Relaxed structures: SrTiO3

In SrTiO3, one Sr atom in 7 was replaced by Mg or Pb. All runs used one cell of 35 atoms, in which the atoms and the lattice relaxed.

Mg substituting for Sr in SrTiO3 (Pm-3m), 1 in 7, relaxed in PBEsol (Quantum ESPRESSO):
{"group": "R-3", "cell": {"a": 14.514, "c": 6.725}, "sites": [["Mg", "3a", 0, 0, 0], ["O", "9e", 0, 0.5, 0], ["O", "18f", 0.0227, 0.1179, 0.3321], ["O", "18f", 0.023, 0.6173, 0.3374], ["O", "18f", 0.0694, 0.859, 0.0023], ["Sr", "18f", 0.0471, 0.2372, 0.6678], ["Ti", "3b", 0, 0, 0.5], ["Ti", "18f", 0.0472, 0.2368, 0.1659]]}

Pb substituting for Sr in SrTiO3 (Pm-3m), 1 in 7, relaxed in PBEsol (Quantum ESPRESSO):
{"group": "R-3", "cell": {"a": 14.581, "c": 6.75}, "sites": [["O", "9e", 0, 0.5, 0], ["O", "18f", 0.0241, 0.6198, 0.3316], ["O", "18f", 0.0243, 0.1199, 0.3352], ["O", "18f", 0.0725, 0.856, 0.999], ["Pb", "3a", 0, 0, 0], ["Sr", "18f", 0.0475, 0.2377, 0.6675], ["Ti", "3b", 0, 0, 0.5], ["Ti", "18f", 0.0478, 0.2386, 0.167]]}
